Orthorhombic Sb2Ga2PAs3 from first principles

This crystal was derived from In2Ga2PAs3 (Pmm2; itself made from InGaAs2 by substitution) by replacing In by Sb.

Structure relaxed by r2SCAN in our DFT code. Relaxed separately: the hybrid HSE06 (our DFT code), PBEsol (our DFT code) and the machine-learned potential PET-OMAD-S.

Computing times, on virtual CPUs of a shared AMD EPYC server
Method | k-points | One run
r2SCAN (our DFT code) | 9×9×3 | 1.8 min on 1 CPU
PBEsol (our DFT code) | 9×9×3 | 76 s on 1 CPU
MS-B86bl (VASP) | 9×9×3 | not given
r2SCAN+SOC (our DFT code) | 9×9×3 | 1.9 min on 2 CPUs
HSE06 (our DFT code) | 9×9×3 | 79 s on 8 CPUs
PET-OMAD-S | n/a | under 1 s on 1 CPU
One run is the wall time to compute the 8-atom cell from scratch, at fixed geometry with those k-points, plus any analysis of its bands, orbitals and charges, which differs between methods.

A machine-learned potential finds that this structure, once disturbed, distorts and gains at least 146 meV per atom. The formation energy's elemental references include orthorhombic P. HSE06 tends to make a metal's bands too wide and its moments too large, so a GGA is often nearer to measurement. The density of states is a broadened average over interpolated bands, and can be 20% or more from the value at the Fermi level itself.

The crystal is orthorhombic (Pmm2). Its primitive cell in POSCAR format:
Sb2Ga2PAs3
1.0
4.1016 0 0
0 4.0246 0
0 0 13.0865
P Ga As Sb
1 2 3 2
Direct
0.5 0 0.8943
0.5 0.5 0.9928
0.5 0.5 0.5018
0.5 0 0.3938
0 0.5 0.0997
0 0.5 0.6082
0 0 0.2488
0 0 0.7605

At 0 K, r2SCAN finds it unstable, with imaginary vibration at the zone centre (down to 79i cm⁻¹). In r2SCAN it is unstable against its elements.

Property | Method and value
Formation energy (eV/atom) | r2SCAN gives 0.097, HSE06 gives 0.124, PBEsol gives 0.145, PET-OMAD-S gives 0.144
Volume per atom (Å³) | r2SCAN gives 27.00, HSE06 gives 27.12, PBEsol gives 26.53, PET-OMAD-S gives 26.26
Density of states at E_F (states/eV per atom) | r2SCAN gives 0.43, HSE06 gives 0.34, PBEsol gives 0.49
Highest phonon at Γ (cm⁻¹) | r2SCAN gives 297, HSE06 gives 296, PBEsol gives 307, PET-OMAD-S gives 308

It has no band gap in r2SCAN. It has none in HSE06 either.